Relaxed structures: Mg3Pd2Ag3

In Mg3Pd2Ag3, one Mg atom in 9 was replaced by Al, Mn or Cd. All runs used one cell of 24 atoms, in which the atoms and the lattice relaxed.

Mg3Pd2Ag3 (P-62m), relaxed in HSE06:
{"group": "P-62m", "cell": {"a": 7.329, "c": 3.004}, "sites": [["Ag", "3g", 0, 0.771, 0.5], ["Mg", "3f", 0, 0.4081, 0], ["Pd", "2d", "1/3", "2/3", 0.5]]}

Mg3Pd2Ag3 (P-62m), relaxed in HSE03:
{"group": "P-62m", "cell": {"a": 7.331, "c": 3.009}, "sites": [["Ag", "3g", 0, 0.2291, 0.5], ["Mg", "3f", 0, 0.592, 0], ["Pd", "2d", "1/3", "2/3", 0.5]]}

Al substituting for Mg in Mg3Pd2Ag3 (P-62m), 1 in 9, relaxed in r2SCAN:
{"group": "Amm2", "cell": {"a": 8.888, "b": 12.521, "c": 7.317}, "sites": [["Ag", "2b", 0.5, 0, 0.7715], ["Ag", "4c", 0.1671, 0, 0.7759], ["Ag", "4e", 0.5, 0.1145, 0.1136], ["Ag", "8f", 0.1642, 0.1148, 0.1144], ["Al", "2a", 0, 0, 0.4089], ["Mg", "4c", 0.3326, 0, 0.4004], ["Mg", "4d", 0, 0.2025, 0.7992], ["Mg", "8f", 0.3317, 0.2048, 0.7965], ["Pd", "4e", 0.5, 0.1659, 0.5008], ["Pd", "8f", 0.1615, 0.1614, 0.4991]]}

Al substituting for Mg in Mg3Pd2Ag3 (P-62m), 1 in 9, relaxed in PBEsol:
{"group": "Amm2", "cell": {"a": 8.798, "b": 12.451, "c": 7.272}, "sites": [["Ag", "2b", 0.5, 0, 0.7712], ["Ag", "4c", 0.1669, 0, 0.7759], ["Ag", "4e", 0.5, 0.1148, 0.1133], ["Ag", "8f", 0.1643, 0.115, 0.1148], ["Al", "2a", 0, 0, 0.4058], ["Mg", "4c", 0.3331, 0, 0.3973], ["Mg", "4d", 0, 0.2016, 0.8004], ["Mg", "8f", 0.3317, 0.2036, 0.7978], ["Pd", "4e", 0.5, 0.1658, 0.5009], ["Pd", "8f", 0.1619, 0.1613, 0.4993]]}

Mn substituting for Mg in Mg3Pd2Ag3 (P-62m), 1 in 9, spin-polarized, relaxed in r2SCAN:
{"group": "Amm2", "cell": {"a": 8.943, "b": 12.586, "c": 7.283}, "sites": [["Ag", "2b", 0.5, 0, 0.7716], ["Ag", "4c", 0.1659, 0, 0.7706], ["Ag", "4e", 0.5, 0.1144, 0.1141], ["Ag", "8f", 0.1654, 0.1141, 0.1149], ["Mg", "4c", 0.3316, 0, 0.4048], ["Mg", "4d", 0, 0.2024, 0.7979], ["Mg", "8f", 0.3329, 0.2032, 0.7973], ["Mn", "2a", 0, 0, 0.4049], ["Pd", "4e", 0.5, 0.1662, 0.5002], ["Pd", "8f", 0.1648, 0.1657, 0.4998]]}

Mn substituting for Mg in Mg3Pd2Ag3 (P-62m), 1 in 9, spin-polarized, relaxed in PBEsol:
{"group": "Amm2", "cell": {"a": 8.824, "b": 12.495, "c": 7.241}, "sites": [["Ag", "2b", 0.5, 0, 0.7716], ["Ag", "4c", 0.1656, 0, 0.7696], ["Ag", "4e", 0.5, 0.1146, 0.114], ["Ag", "8f", 0.1646, 0.1139, 0.1156], ["Mg", "4c", 0.3308, 0, 0.4014], ["Mg", "4d", 0, 0.2011, 0.7994], ["Mg", "8f", 0.3325, 0.2022, 0.7986], ["Mn", "2a", 0, 0, 0.403], ["Pd", "4e", 0.5, 0.166, 0.5005], ["Pd", "8f", 0.1638, 0.1651, 0.4997]]}

Cd substituting for Mg in Mg3Pd2Ag3 (P-62m), 1 in 9, relaxed in r2SCAN:
{"group": "Amm2", "cell": {"a": 8.969, "b": 12.682, "c": 7.28}, "sites": [["Ag", "2b", 0.5, 0, 0.7725], ["Ag", "4c", 0.1658, 0, 0.7706], ["Ag", "4e", 0.5, 0.114, 0.1166], ["Ag", "8f", 0.1695, 0.1151, 0.1118], ["Cd", "2a", 0, 0, 0.392], ["Mg", "4c", 0.3326, 0, 0.4088], ["Mg", "4d", 0, 0.2032, 0.7977], ["Mg", "8f", 0.3338, 0.2024, 0.7983], ["Pd", "4e", 0.5, 0.1669, 0.5011], ["Pd", "8f", 0.1679, 0.1687, 0.5013]]}

Cd substituting for Mg in Mg3Pd2Ag3 (P-62m), 1 in 9, relaxed in PBEsol:
{"group": "Amm2", "cell": {"a": 8.873, "b": 12.594, "c": 7.239}, "sites": [["Ag", "2b", 0.5, 0, 0.7724], ["Ag", "4c", 0.1659, 0, 0.7702], ["Ag", "4e", 0.5, 0.1142, 0.1167], ["Ag", "8f", 0.1687, 0.1151, 0.1123], ["Cd", "2a", 0, 0, 0.3919], ["Mg", "4c", 0.3321, 0, 0.4057], ["Mg", "4d", 0, 0.2017, 0.7987], ["Mg", "8f", 0.3337, 0.2011, 0.7995], ["Pd", "4e", 0.5, 0.1668, 0.501], ["Pd", "8f", 0.1677, 0.1687, 0.501]]}

Cd substituting for Mg in Mg3Pd2Ag3 (P-62m), 1 in 9, relaxed in HSE06:
{"group": "Amm2", "cell": {"a": 9.01, "b": 12.779, "c": 7.32}, "sites": [["Ag", "2b", 0.5, 0, 0.7727], ["Ag", "4c", 0.1657, 0, 0.7695], ["Ag", "4e", 0.5, 0.1142, 0.117], ["Ag", "8f", 0.169, 0.115, 0.1118], ["Cd", "2a", 0, 0, 0.3954], ["Mg", "4c", 0.3323, 0, 0.4109], ["Mg", "4d", 0, 0.2048, 0.796], ["Mg", "8f", 0.3338, 0.2037, 0.7973], ["Pd", "4e", 0.5, 0.1669, 0.5015], ["Pd", "8f", 0.1684, 0.1691, 0.5014]]}

Cd substituting for Mg in Mg3Pd2Ag3 (P-62m), 1 in 9, relaxed in HSE03:
{"group": "Amm2", "cell": {"a": 9.025, "b": 12.78, "c": 7.323}, "sites": [["Ag", "2b", 0.5, 0, 0.7724], ["Ag", "4c", 0.1658, 0, 0.7695], ["Ag", "4e", 0.5, 0.1143, 0.117], ["Ag", "8f", 0.169, 0.115, 0.1119], ["Cd", "2a", 0, 0, 0.3955], ["Mg", "4c", 0.3323, 0, 0.4108], ["Mg", "4d", 0, 0.2047, 0.7961], ["Mg", "8f", 0.3338, 0.2036, 0.7973], ["Pd", "4e", 0.5, 0.1668, 0.5014], ["Pd", "8f", 0.1684, 0.1691, 0.5013]]}
